Relaxed structures: IrPtSi2

A uniaxial stress strained IrPtSi2 along [010]. Positive strain is tensile. Indices refer to the conventional cell of the ordered crystal (Pmn21). The atoms and the rest of the lattice relaxed, so that the only stress is the imposed one.

IrPtSi2 (Pmn21), -0.75% uniaxial strain along [010], relaxed in PBEsol (VASP):
{"group": "Pmn2_1", "cell": {"a": 3.55, "b": 5.383, "c": 6.034}, "sites": [["Ir", "2a", 0, 0.2503, 0.7003], ["Pt", "2a", 0, 0.7516, 0.802], ["Si", "2a", 0, 0.4321, 0.0791], ["Si", "2a", 0, 0.9255, 0.4187]]}

IrPtSi2 (Pmn21), -1.5% uniaxial strain along [010], relaxed in PBEsol (VASP):
{"group": "Pmn2_1", "cell": {"a": 3.558, "b": 5.342, "c": 6.045}, "sites": [["Ir", "2a", 0, 0.2507, 0.7003], ["Pt", "2a", 0, 0.752, 0.8019], ["Si", "2a", 0, 0.4321, 0.0795], ["Si", "2a", 0, 0.9252, 0.4183]]}

IrPtSi2 (Pmn21), -2.25% uniaxial strain along [010], relaxed in PBEsol (VASP):
{"group": "Pmn2_1", "cell": {"a": 3.566, "b": 5.302, "c": 6.057}, "sites": [["Ir", "2a", 0, 0.2511, 0.7003], ["Pt", "2a", 0, 0.7523, 0.8018], ["Si", "2a", 0, 0.4319, 0.0799], ["Si", "2a", 0, 0.925, 0.418]]}

IrPtSi2 (Pmn21), -2.25% uniaxial strain along [010], other dimensions held, relaxed in PBEsol (VASP):
{"group": "Pmn2_1", "cell": {"a": 3.543, "b": 5.302, "c": 6.023}, "sites": [["Ir", "2a", 0, 0.252, 0.6995], ["Pt", "2a", 0, 0.7532, 0.8025], ["Si", "2a", 0, 0.4312, 0.0796], ["Si", "2a", 0, 0.9243, 0.4183]]}
